Relaxed structures: HfSnS2Se2

In HfSnS2Se2, one Se atom in 16 (site 2 of 4) was replaced by Cl or Br. All runs used one cell of 48 atoms, in which the atoms and the lattice relaxed.

HfSnS2Se2 (P3m1), relaxed in r2SCAN+D3(BJ)-ATM (our DFT code):
{"group": "P3m1", "cell": {"a": 3.727, "c": 24.476}, "sites": [["Hf", "1a", 0, 0, 0.7535], ["Hf", "1a", 0, 0, 0.9913], ["S", "1b", "1/3", "2/3", 0.6966], ["S", "1b", "1/3", "2/3", 0.9355], ["S", "1c", "2/3", "1/3", 0.3106], ["S", "1c", "2/3", "1/3", 0.8104], ["Se", "1b", "1/3", "2/3", 0.1861], ["Se", "1b", "1/3", "2/3", 0.4372], ["Se", "1c", "2/3", "1/3", 0.0564], ["Se", "1c", "2/3", "1/3", 0.5684], ["Sn", "1a", 0, 0, 0.2514], ["Sn", "1a", 0, 0, 0.5028]]}

HfSnS2Se2 (P3m1), relaxed in optB88-vdW (CP2K):
{"group": "P3m1", "cell": {"a": 3.774, "c": 24.161}, "sites": [["Hf", "1a", 0, 0, 0.0115], ["Hf", "1a", 0, 0, 0.2452], ["S", "1b", "1/3", "2/3", 0.0676], ["S", "1b", "1/3", "2/3", 0.3025], ["S", "1c", "2/3", "1/3", 0.1879], ["S", "1c", "2/3", "1/3", 0.6861], ["Se", "1b", "1/3", "2/3", 0.5649], ["Se", "1b", "1/3", "2/3", 0.8161], ["Se", "1c", "2/3", "1/3", 0.4283], ["Se", "1c", "2/3", "1/3", 0.9452], ["Sn", "1a", 0, 0, 0.4966], ["Sn", "1a", 0, 0, 0.7481]]}

Cl substituting for Se (site 2 of 4) in HfSnS2Se2 (P3m1), 1 in 16, relaxed in r2SCAN+D3(BJ) (our DFT code) (doubtful):
{"group": "P3m1", "cell": {"a": 7.446, "c": 24.281}, "sites": [["Cl", "1a", 0, 0, 0.4382], ["Hf", "1b", "1/3", "2/3", 0.7539], ["Hf", "1b", "1/3", "2/3", 0.9913], ["Hf", "3d", 0.3331, 0.1666, 0.7538], ["Hf", "3d", 0.3333, 0.1667, 0.9912], ["S", "1a", 0, 0, 0.6962], ["S", "1a", 0, 0, 0.9347], ["S", "1c", "2/3", "1/3", 0.3108], ["S", "1c", "2/3", "1/3", 0.8109], ["S", "3d", 0.0002, 0.5001, 0.9348], ["S", "3d", 0.0004, 0.5002, 0.6961], ["S", "3d", 0.1658, 0.3316, 0.3112], ["S", "3d", 0.1666, 0.3332, 0.8111], ["Se", "1a", 0, 0, 0.1853], ["Se", "1c", "2/3", "1/3", 0.0567], ["Se", "1c", "2/3", "1/3", 0.5732], ["Se", "3d", 0.1654, 0.3308, 0.5674], ["Se", "3d", 0.1666, 0.3333, 0.0567], ["Se", "3d", 0.5002, 0.0004, 0.1854], ["Se", "3d", 0.5008, 0.0016, 0.4354], ["Sn", "1b", "1/3", "2/3", 0.2513], ["Sn", "1b", "1/3", "2/3", 0.5008], ["Sn", "3d", 0.3332, 0.1666, 0.2511], ["Sn", "3d", 0.3459, 0.1729, 0.5047]]}

Cl substituting for Se (site 2 of 4) in HfSnS2Se2 (P3m1), 1 in 16, relaxed in rVV10 (our DFT code):
{"group": "P3m1", "cell": {"a": 7.571, "c": 24.092}, "sites": [["Cl", "1a", 0, 0, 0.4349], ["Hf", "1b", "1/3", "2/3", 0.7539], ["Hf", "1b", "1/3", "2/3", 0.9911], ["Hf", "3d", 0.333, 0.1665, 0.7539], ["Hf", "3d", 0.3334, 0.1667, 0.991], ["S", "1a", 0, 0, 0.6955], ["S", "1a", 0, 0, 0.934], ["S", "1c", "2/3", "1/3", 0.3137], ["S", "1c", "2/3", "1/3", 0.8117], ["S", "3d", 0.0002, 0.5001, 0.9341], ["S", "3d", 0.0004, 0.5002, 0.6955], ["S", "3d", 0.166, 0.3319, 0.3142], ["S", "3d", 0.1667, 0.3333, 0.8119], ["Se", "1a", 0, 0, 0.1837], ["Se", "1c", "2/3", "1/3", 0.0582], ["Se", "1c", "2/3", "1/3", 0.5748], ["Se", "3d", 0.1653, 0.3307, 0.569], ["Se", "3d", 0.1666, 0.3332, 0.0582], ["Se", "3d", 0.5003, 0.0005, 0.1837], ["Se", "3d", 0.5006, 0.0012, 0.4318], ["Sn", "1b", "1/3", "2/3", 0.2521], ["Sn", "1b", "1/3", "2/3", 0.4997], ["Sn", "3d", 0.3332, 0.1666, 0.2519], ["Sn", "3d", 0.346, 0.173, 0.5038]]}

Cl substituting for Se (site 2 of 4) in HfSnS2Se2 (P3m1), 1 in 16, relaxed in r2SCAN+D3(BJ)-ATM (our DFT code):
{"group": "P3m1", "cell": {"a": 7.453, "c": 24.471}, "sites": [["Cl", "1a", 0, 0, 0.4387], ["Hf", "1b", "1/3", "2/3", 0.7539], ["Hf", "1b", "1/3", "2/3", 0.9914], ["Hf", "3d", 0.3332, 0.1666, 0.7537], ["Hf", "3d", 0.3334, 0.1667, 0.9913], ["S", "1a", 0, 0, 0.6966], ["S", "1a", 0, 0, 0.9352], ["S", "1c", "2/3", "1/3", 0.3103], ["S", "1c", "2/3", "1/3", 0.8104], ["S", "3d", 0.0002, 0.5001, 0.9354], ["S", "3d", 0.0004, 0.5002, 0.6966], ["S", "3d", 0.1655, 0.3311, 0.3107], ["S", "3d", 0.1666, 0.3332, 0.8105], ["Se", "1a", 0, 0, 0.1858], ["Se", "1c", "2/3", "1/3", 0.0563], ["Se", "1c", "2/3", "1/3", 0.5726], ["Se", "3d", 0.1654, 0.3309, 0.5669], ["Se", "3d", 0.1666, 0.3333, 0.0563], ["Se", "3d", 0.5006, 0.0012, 0.1858], ["Se", "3d", 0.5008, 0.0016, 0.4359], ["Sn", "1b", "1/3", "2/3", 0.2512], ["Sn", "1b", "1/3", "2/3", 0.5007], ["Sn", "3d", 0.3332, 0.1666, 0.2511], ["Sn", "3d", 0.3459, 0.173, 0.5047]]}

Cl substituting for Se (site 2 of 4) in HfSnS2Se2 (P3m1), 1 in 16, relaxed in optB88-vdW (CP2K):
{"group": "P3m1", "cell": {"a": 7.547, "c": 24.177}, "sites": [["Cl", "1a", 0, 0, 0.4353], ["Hf", "1b", "1/3", "2/3", 0.7549], ["Hf", "1b", "1/3", "2/3", 0.9886], ["Hf", "3d", 0.3331, 0.1666, 0.7548], ["Hf", "3d", 0.3333, 0.1667, 0.9885], ["S", "1a", 0, 0, 0.6973], ["S", "1a", 0, 0, 0.9323], ["S", "1c", "2/3", "1/3", 0.314], ["S", "1c", "2/3", "1/3", 0.8118], ["S", "3d", 0.0002, 0.5001, 0.9324], ["S", "3d", 0.0005, 0.5002, 0.6973], ["S", "3d", 0.1659, 0.3318, 0.3144], ["S", "3d", 0.1666, 0.3332, 0.812], ["Se", "1a", 0, 0, 0.184], ["Se", "1c", "2/3", "1/3", 0.0547], ["Se", "1c", "2/3", "1/3", 0.5758], ["Se", "3d", 0.1655, 0.3311, 0.5703], ["Se", "3d", 0.1666, 0.3333, 0.0547], ["Se", "3d", 0.5003, 0.0007, 0.1841], ["Se", "3d", 0.5006, 0.0013, 0.4336], ["Sn", "1b", "1/3", "2/3", 0.2523], ["Sn", "1b", "1/3", "2/3", 0.5009], ["Sn", "3d", 0.3333, 0.1666, 0.252], ["Sn", "3d", 0.3458, 0.1729, 0.5053]]}

Br substituting for Se (site 2 of 4) in HfSnS2Se2 (P3m1), 1 in 16, relaxed in r2SCAN+D3(BJ) (our DFT code):
{"group": "P3m1", "cell": {"a": 7.452, "c": 24.357}, "sites": [["Br", "1a", 0, 0, 0.4325], ["Hf", "1b", "1/3", "2/3", 0.7544], ["Hf", "1b", "1/3", "2/3", 0.991], ["Hf", "3d", 0.3331, 0.1666, 0.7543], ["Hf", "3d", 0.3333, 0.1667, 0.991], ["S", "1a", 0, 0, 0.6969], ["S", "1a", 0, 0, 0.9349], ["S", "1c", "2/3", "1/3", 0.3098], ["S", "1c", "2/3", "1/3", 0.8112], ["S", "3d", 0.0004, 0.5002, 0.6969], ["S", "3d", 0.1666, 0.3332, 0.8114], ["S", "3d", 0.1672, 0.3343, 0.3097], ["S", "3d", 0.5, 0.0001, 0.9348], ["Se", "1a", 0, 0, 0.1846], ["Se", "1c", "2/3", "1/3", 0.0563], ["Se", "1c", "2/3", "1/3", 0.5744], ["Se", "3d", 0.0002, 0.5001, 0.1844], ["Se", "3d", 0.1657, 0.3313, 0.5686], ["Se", "3d", 0.1667, 0.3333, 0.0563], ["Se", "3d", 0.5012, 0.0024, 0.4372], ["Sn", "1b", "1/3", "2/3", 0.2498], ["Sn", "1b", "1/3", "2/3", 0.5019], ["Sn", "3d", 0.3335, 0.1668, 0.25], ["Sn", "3d", 0.3463, 0.1731, 0.5062]]}

Br substituting for Se (site 2 of 4) in HfSnS2Se2 (P3m1), 1 in 16, relaxed in rVV10 (our DFT code):
{"group": "P3m1", "cell": {"a": 7.577, "c": 24.172}, "sites": [["Br", "1a", 0, 0, 0.429], ["Hf", "1b", "1/3", "2/3", 0.7546], ["Hf", "1b", "1/3", "2/3", 0.9908], ["Hf", "3d", 0.333, 0.1665, 0.7545], ["Hf", "3d", 0.3333, 0.1667, 0.9907], ["S", "1a", 0, 0, 0.6963], ["S", "1a", 0, 0, 0.9341], ["S", "1c", "2/3", "1/3", 0.3126], ["S", "1c", "2/3", "1/3", 0.8121], ["S", "3d", 0.0005, 0.5002, 0.6963], ["S", "3d", 0.1666, 0.3332, 0.8123], ["S", "3d", 0.1676, 0.3352, 0.3124], ["S", "3d", 0.5, 0, 0.9341], ["Se", "1a", 0, 0, 0.1829], ["Se", "1c", "2/3", "1/3", 0.0576], ["Se", "1c", "2/3", "1/3", 0.5763], ["Se", "3d", 0.1659, 0.3318, 0.5703], ["Se", "3d", 0.1667, 0.3333, 0.0576], ["Se", "3d", 0.5002, 0.0004, 0.1825], ["Se", "3d", 0.5013, 0.0025, 0.4338], ["Sn", "1b", "1/3", "2/3", 0.2501], ["Sn", "1b", "1/3", "2/3", 0.5007], ["Sn", "3d", 0.3336, 0.1668, 0.2508], ["Sn", "3d", 0.3463, 0.1732, 0.5056]]}

Br substituting for Se (site 2 of 4) in HfSnS2Se2 (P3m1), 1 in 16, relaxed in r2SCAN+D3(BJ)-ATM (our DFT code):
{"group": "P3m1", "cell": {"a": 7.46, "c": 24.545}, "sites": [["Br", "1a", 0, 0, 0.4329], ["Hf", "1b", "1/3", "2/3", 0.7544], ["Hf", "1b", "1/3", "2/3", 0.991], ["Hf", "3d", 0.3332, 0.1666, 0.7543], ["Hf", "3d", 0.3333, 0.1667, 0.9911], ["S", "1a", 0, 0, 0.6974], ["S", "1a", 0, 0, 0.9354], ["S", "1c", "2/3", "1/3", 0.3093], ["S", "1c", "2/3", "1/3", 0.8107], ["S", "3d", 0.0004, 0.5002, 0.6974], ["S", "3d", 0.1666, 0.3332, 0.8109], ["S", "3d", 0.1673, 0.3346, 0.3092], ["S", "3d", 0.5001, 0.0001, 0.9353], ["Se", "1a", 0, 0, 0.185], ["Se", "1c", "2/3", "1/3", 0.0558], ["Se", "1c", "2/3", "1/3", 0.5739], ["Se", "3d", 0.0005, 0.5002, 0.1849], ["Se", "3d", 0.1657, 0.3313, 0.5681], ["Se", "3d", 0.1667, 0.3334, 0.0558], ["Se", "3d", 0.5012, 0.0024, 0.4377], ["Sn", "1b", "1/3", "2/3", 0.2498], ["Sn", "1b", "1/3", "2/3", 0.5019], ["Sn", "3d", 0.3335, 0.1668, 0.25], ["Sn", "3d", 0.3463, 0.1731, 0.5062]]}

Br substituting for Se (site 2 of 4) in HfSnS2Se2 (P3m1), 1 in 16, relaxed in optB88-vdW (CP2K):
{"group": "P3m1", "cell": {"a": 7.553, "c": 24.257}, "sites": [["Br", "1a", 0, 0, 0.4296], ["Hf", "1b", "1/3", "2/3", 0.7551], ["Hf", "1b", "1/3", "2/3", 0.9885], ["Hf", "3d", 0.3331, 0.1666, 0.755], ["Hf", "3d", 0.3333, 0.1667, 0.9885], ["S", "1a", 0, 0, 0.6977], ["S", "1a", 0, 0, 0.9325], ["S", "1c", "2/3", "1/3", 0.3131], ["S", "1c", "2/3", "1/3", 0.8118], ["S", "3d", 0.0005, 0.5003, 0.6977], ["S", "3d", 0.1666, 0.3332, 0.812], ["S", "3d", 0.1677, 0.3354, 0.3129], ["S", "3d", 0.5, 0.0001, 0.9325], ["Se", "1a", 0, 0, 0.1834], ["Se", "1c", "2/3", "1/3", 0.0544], ["Se", "1c", "2/3", "1/3", 0.5772], ["Se", "3d", 0.1661, 0.3321, 0.5716], ["Se", "3d", 0.1667, 0.3334, 0.0544], ["Se", "3d", 0.5002, 0.0004, 0.1831], ["Se", "3d", 0.5013, 0.0025, 0.4355], ["Sn", "1b", "1/3", "2/3", 0.2504], ["Sn", "1b", "1/3", "2/3", 0.502], ["Sn", "3d", 0.3335, 0.1668, 0.2511], ["Sn", "3d", 0.3461, 0.1731, 0.5071]]}
